Crystal record: CdPb3SeTe3 (P4/mmm)

This crystal was built from CdHg3SeTe3 (P4/mmm; itself made from HgTe by substitution) by replacing Hg by Pb.

Structure relaxed by PBEsol in the program Quantum ESPRESSO. Relaxed separately: the machine-learned potential PET-OMat-S.

Computing times, on virtual CPUs of a shared server
Method | k-points | One run
PBEsol (Quantum ESPRESSO) | 6×6×6 | 2.3 min on 6 CPUs
r2SCAN (VASP) | 6×6×6 | not given
PET-OMat-S | n/a | under 1 s on 1 CPU
One run is the wall time to compute the 8-atom cell from scratch, at fixed geometry with those k-points, plus any analysis of its bands, orbitals and charges, which differs between methods.

A machine-learned potential finds that this structure, once disturbed, distorts and gains at least 38 meV per atom. The density of states is a broadened average over interpolated bands, and can be 20% or more from the value at the Fermi level itself. The orbitals' densities at the program's own Fermi level add up to more than the PBEsol density of states. Two such values in three are over 10% too low, and some by half.

The crystal is tetragonal (P4/mmm). Its primitive cell in POSCAR format:
CdPb3SeTe3
1.0
6.2349 0 0
0 6.2349 0
0 0 6.3112
Se Cd Te Pb
1 1 3 3
Direct
0 0 0
0 0 0.5
0.5 0 0.5
0.5 0.5 0
0 0.5 0.5
0 0.5 0
0.5 0 0
0.5 0.5 0.5

At 0 K, PET-OMat-S finds it unstable, with imaginary vibration at the zone centre (down to 78i cm⁻¹).

Property | Method and value
Formation energy (eV/atom) | PBEsol gives −0.335, PET-OMat-S gives −0.374
Volume per atom (Å³) | PBEsol gives 30.67, PET-OMat-S gives 32.79
Bulk modulus (GPa) | PET-OMat-S gives 40
Density of states at E_F (states/eV per atom) | PBEsol gives 0.09

It has no band gap in PBEsol.